LaY3 (P-6m2)

LaY3 was built from LaSc3 (P-6m2) by replacing Sc by Y.

Method
The geometry is from r2SCAN (500 eV cutoff) under symmetry constraints. Values from the hybrid HSE06 follow a separate relaxation.

Computing times, on virtual CPUs of a shared AMD EPYC server
Method | k-points | One run
r2SCAN | 14×14×4 | 61 s on 1 CPU
r2SCAN+SOC | 14×14×4 | 94 s on 1 CPU
HSEsol | 11×11×3 | 40 s on 4 CPUs
HSE06 | 11×11×3 | 54 s on 4 CPUs
One run is the wall time to compute the 4-atom cell from scratch, at fixed geometry with those k-points, plus any analysis of its bands, orbitals and charges, which differs between methods.

The plasma energy is the unscreened one, from the bands' slopes on the Fermi surface, which was sampled on a fine grid of its own, and not on the k-mesh. It is not the plasmon's energy, which is shifted by transitions between bands. Among metals that have been measured, Drude fits to optical data mostly come within 10% of such values for simple and noble metals. They are up to about 40% lower for transition metals and their compounds, and lower still for strongly correlated ones. The mean over directions is a root mean square. The product ρλ of resistivity and mean free path follows from the Fermi surface alone, which was sampled on a fine grid of its own, and not on the k-mesh. It assumes one mean free path λ for all electrons, and gives neither ρ nor λ by itself. The smaller it is, the less resistivity a thin film's or wire's surfaces add. As a guide to real films it is rough: among metals that have been measured, fits to resistivity against thickness match it for some, and are larger for most, at times tenfold. The mean over directions is a harmonic one, and can be far from the value in any one direction: here the values in the basal plane and along c differ by a factor of up to 1.5. HSE06 tends to make a metal's bands too wide and its moments too large, so a GGA is often nearer to measurement.

Structure
data_LaY3
_symmetry_space_group_name_H-M 'P-6m2'
_symmetry_Int_Tables_number 187
_cell_length_a 3.719
_cell_length_b 3.719
_cell_length_c 11.585
_cell_angle_alpha 90
_cell_angle_beta 90
_cell_angle_gamma 120
loop_
_atom_site_label
_atom_site_fract_x
_atom_site_fract_y
_atom_site_fract_z
Y1 0.6667 0.3333 0.5
Y2 0 0 0.257
La1 0.6667 0.3333 0

Properties
Property | r2SCAN | HSE06
Formation energy (eV/atom) | 0.020 | 0.008
Volume per atom (Å³) | 34.68 | 35.09
Drude plasma energy (mean over directions), in eV | 2.96 | n/a
Resistivity times mean free path, ρλ (mean over directions), in 10⁻¹⁶ Ω m² | 16.3 | n/a

It has no band gap in r2SCAN, and the states at the Fermi level are mainly Y d. It has none in HSEsol or HSE06 either. PBEsol in a DFT program disagrees on the volume per atom, giving 32.16 Å³.

Stability
At 0 K, PBEsol in a DFT program finds an imaginary vibration in a supercell of 200 atoms, which may only come from too few k-points, though HSE06 finds no imaginary vibration at the zone centre.